Relaxed structures: RuSi

The crystal structure of RuSi was changed from P213 to NiAs type, rocksalt or zinc blende. The composition was held, and the atoms and the lattice relaxed within each structure's symmetry.

RuSi (P63/mmc), unstable to distortion according to a learned potential, relaxed in PBE (VASP):
{"group": "P6_3/mmc", "cell": {"a": 3.332, "c": 5.969}, "sites": [["Ru", "2a", 0, 0, 0], ["Si", "2c", "1/3", "2/3", 0.25]]}

RuSi (Fm-3m), unstable to distortion according to a learned potential, relaxed in PBE (VASP):
{"group": "Fm-3m", "cell": {"a": 4.885}, "sites": [["Ru", "4a", 0, 0, 0], ["Si", "4b", 0, 0, 0.5]]}

RuSi (F-43m), unstable to distortion according to a learned potential, relaxed in PBE (VASP):
{"group": "F-43m", "cell": {"a": 5.315}, "sites": [["Ru", "4a", 0, 0, 0], ["Si", "4d", 0.25, 0.25, 0.75]]}
